Computed properties of ErOH (F-43m)

ErOH was derived from HoOH (F-43m) by replacing Ho by La, then replacing La by Er.

How was it computed?
VASP relaxed the cell in PBEsol, with PBE PAW potentials (H, O, Er), a 520 eV cutoff, Gaussian smearing of 0.02 eV, at least 30 steps in each loop of a response to a field. That geometry also served for the hybrid HSE06 (VASP) and PBEsol+U+SOC (VASP; U = 6 eV on Er f).

Computing times, on virtual CPUs of a shared Intel Xeon server
Method | k-points | One run
PBEsol (VASP) | 9×9×9 | 86 s on 1 CPU
PBEsol+U+SOC (VASP) | 9×9×9 | 37 min on 2 CPUs
r2SCAN (VASP) | 9×9×9 | 5.6 min on 1 CPU
HSEsol (VASP) | 4×4×4 | 7.3 min on 2 CPUs
HSE06 (VASP) | 4×4×4 | 6.5 min on 2 CPUs
One run is the wall time to compute the 3-atom cell from scratch, at fixed geometry with those k-points, plus any analysis of its bands, orbitals and charges, which differs between methods. Semilocal runs correct the energies, forces and stresses of HSEsol (VASP) and HSE06 (VASP) for a coarse k-mesh, and a single run's time leaves them out.

PBEsol: Without U the 4f levels lie too near the Fermi level. HSE06: An open 4f shell can settle in one of several states. PBEsol+U+SOC: An open 4f shell can settle in one of several states; the spins' axis needn't be the easy one; the orbital moments and any gap depend on which of an open shell's states the run finds, which needn't be the lowest. The HSE06 k-mesh is coarse, which can put its gap about 0.1 eV off. Bulk ErOH was computed with parallel spins. At its relaxed geometry under PBEsol, the lower of two antiparallel starts ends within 15 meV per magnetic atom, so the true order is left open.

Where are the atoms?
{"space_group": "F-43m (No. 216)", "abc_angstrom": [5.183, 5.183, 5.183], "angles": [90, 90, 90], "sites": [["H", "4d", 0.25, 0.25, 0.75], ["O", "4c", 0.25, 0.25, 0.25], ["Er", "4a", 0, 0, 0]]}

What is known of its stability?
At 0 K, PBEsol finds it unstable against strain.

What does the calculation predict?
Band gap (eV): PBEsol gives 0.00, HSE06 gives 1.44, PBEsol+U+SOC gives 2.87
Formation energy (eV/atom): PBEsol gives −2.148
Spin moment per atom (μB): PBEsol gives 1.00, HSE06 gives 1.00, PBEsol+U+SOC gives 0.95
Volume per atom (Å³): PBEsol gives 11.60

It has no band gap in PBEsol.

What has been measured?
The measured lattice constant a is 5.24615 Å at 295 K (Zapp et al., 2021), while PBEsol gives 5.183 Å.